Relaxed structures: AuAgZn2

In AuAgZn2, every Zn atom was replaced by Mg, Sc or Cd. Each began in the structure of AuAgZn2, and the atoms and the lattice relaxed within its symmetry.

AuAgZn2 (Fm-3m), relaxed in r2SCAN+D3(BJ) (GPAW):
{"group": "Fm-3m", "cell": {"a": 6.255}, "sites": [["Ag", "4a", 0, 0, 0], ["Au", "4b", 0, 0, 0.5], ["Zn", "8c", 0.25, 0.25, 0.25]]}

AuAgZn2 (Fm-3m), relaxed in optB88-vdW (CP2K):
{"group": "Fm-3m", "cell": {"a": 6.384}, "sites": [["Ag", "4a", 0, 0, 0], ["Au", "4b", 0, 0, 0.5], ["Zn", "8c", 0.25, 0.25, 0.25]]}

AuAgMg2 (Fm-3m), relaxed in optB88-vdW (CP2K):
{"group": "Fm-3m", "cell": {"a": 6.638}, "sites": [["Ag", "4a", 0, 0, 0], ["Au", "4b", 0, 0, 0.5], ["Mg", "8c", 0.25, 0.25, 0.25]]}

AuAgSc2 (Fm-3m), relaxed in PBEsol (VASP):
{"group": "Fm-3m", "cell": {"a": 6.733}, "sites": [["Ag", "4a", 0, 0, 0], ["Au", "4b", 0, 0, 0.5], ["Sc", "8c", 0.25, 0.25, 0.25]]}

AuAgSc2 (Fm-3m), relaxed in optB88-vdW (CP2K):
{"group": "Fm-3m", "cell": {"a": 6.8}, "sites": [["Ag", "4a", 0, 0, 0], ["Au", "4b", 0, 0, 0.5], ["Sc", "8c", 0.25, 0.25, 0.25]]}

AuAgCd2 (Fm-3m), unstable to distortion according to a learned potential, relaxed in r2SCAN+D3(BJ) (GPAW):
{"group": "Fm-3m", "cell": {"a": 6.643}, "sites": [["Ag", "4a", 0, 0, 0], ["Au", "4b", 0, 0, 0.5], ["Cd", "8c", 0.25, 0.25, 0.25]]}

AuAgCd2 (Fm-3m), unstable to distortion according to a learned potential, relaxed in optB88-vdW (CP2K):
{"group": "Fm-3m", "cell": {"a": 6.786}, "sites": [["Ag", "4a", 0, 0, 0], ["Au", "4b", 0, 0, 0.5], ["Cd", "8c", 0.25, 0.25, 0.25]]}

AuAgCd2 (Fm-3m), held on the lattice of AuAgZn2, relaxed in PBEsol (VASP):
{"group": "Fm-3m", "cell": {"a": 6.241}, "sites": [["Ag", "4a", 0, 0, 0], ["Au", "4b", 0, 0, 0.5], ["Cd", "8c", 0.25, 0.25, 0.25]]}

AuAgCd2 (Fm-3m), held on the lattice of AuAgZn2, relaxed in optB88-vdW (CP2K):
{"group": "Fm-3m", "cell": {"a": 6.384}, "sites": [["Ag", "4a", 0, 0, 0], ["Au", "4b", 0, 0, 0.5], ["Cd", "8c", 0.25, 0.25, 0.25]]}
